Computed properties of Ta2MoWSi8 (C222)

Ta2MoWSi8 was built from TiWSi4 (F222; itself made from TiSi2 by substitution) by replacing 50% of the W by Mo in an ordered pattern, then replacing Ti by Ta.

How was it computed?
Structure relaxed by PBE in the program VASP. Relaxed separately: the machine-learned potential MACE-MPA-0.

Computing times, on virtual CPUs of a shared server
Method | k-points | One run
PBE (VASP) | 7×6×6 | 3.6 min on 1 CPU
TPSS (VASP) | 7×6×6 | 5 min on 4 CPUs
MACE-MPA-0 | n/a | under 1 s on 1 CPU
One run is the wall time to compute the 12-atom cell from scratch, at fixed geometry with those k-points, plus any analysis of its bands, orbitals and charges, which differs between methods.

The density of states is a broadened average over interpolated bands, and can be 20% or more from the value at the Fermi level itself.

Where are the atoms?
data_Ta2MoWSi8
_symmetry_space_group_name_H-M 'C222'
_symmetry_Int_Tables_number 21
_cell_length_a 8.441
_cell_length_b 8.639
_cell_length_c 4.698
_cell_angle_alpha 90
_cell_angle_beta 90
_cell_angle_gamma 90
loop_
_atom_site_label
_atom_site_fract_x
_atom_site_fract_y
_atom_site_fract_z
Si1 0.3465 0 0.5
Si2 0.1528 0 0
Si3 0.0954 0.2498 0.2518
Ta1 0.25 0.75 0.2478
Mo1 0 0 0.5
W1 0 0.5 0

What does the calculation predict?
Formation energy (eV/atom): PBE gives −0.354, MACE-MPA-0 gives −0.404
Volume per atom (Å³): PBE gives 14.28, MACE-MPA-0 gives 13.87
Bulk modulus (GPa): MACE-MPA-0 gives 253
Density of states within 0.4 eV of E_F (states/eV per atom): PBE gives 0.37

It has no band gap in PBE.

What is known of its stability?
At 0 K, MACE-MPA-0 finds no imaginary vibration in a supercell of 24 atoms.